NbVN2 (P-62m)

This crystal was derived from NbVN2 (P-6; itself made from NbN by substitution) by rearranging the V and Nb atoms into a pattern of space group P-62m.

Structure relaxed by PBEsol in our DFT code. Relaxed separately: the machine-learned potential PET-OMAD-S.

Computing times, on virtual CPUs of a shared Intel Xeon (Granite Rapids) server
Method | k-points | One run
PBEsol (our DFT code) | 7×7×6 | 60 s on 1 CPU
r2SCAN (VASP) | 7×7×6 | not given
PET-OMAD-S | n/a | under 1 s on 1 CPU
One run is the wall time to compute the 12-atom cell from scratch, at fixed geometry with those k-points, plus any analysis of its bands, orbitals and charges, which differs between methods.

The density of states is a broadened average over interpolated bands, and can be 20% or more from the value at the Fermi level itself. The k-mesh alone can make changes of about 3% in the density of states, so its trend here is hardly resolved.

The crystal is hexagonal (P-62m). Its primitive cell in POSCAR format:
NbVN2
1.0
-2.4588 4.2587 0
-2.4588 -4.2587 0
0 0 5.4889
N V Nb
6 3 3
Direct
0.6583 0.671 0.7503
0.6583 0.671 0.2389
0.9935 0.3414 0.7503
0.9935 0.3414 0.2389
0.3287 0.0062 0.7503
0.3287 0.0062 0.2389
0.9935 0.0062 0.4946
0.3268 0.6729 0.9946
0.6602 0.3396 0.9946
0.3268 0.6729 0.4946
0.6602 0.3396 0.4946
0.9935 0.0062 0.9946

At 0 K, PBEsol finds no imaginary vibration at the zone centre.

Formation energy (eV/atom): PBEsol gives −1.298, PET-OMAD-S gives −1.328
Volume per atom (Å³): PBEsol gives 9.58, PET-OMAD-S gives 9.60
Bulk modulus (GPa): PBEsol gives 343, PET-OMAD-S gives 305
Density of states within 0.4 eV of E_F (states/eV per atom): PBEsol gives 0.17
Shear modulus (GPa): PBEsol gives 230, PET-OMAD-S gives 202

It has no band gap in PBEsol, and the states at the Fermi level are mainly V d and Nb d.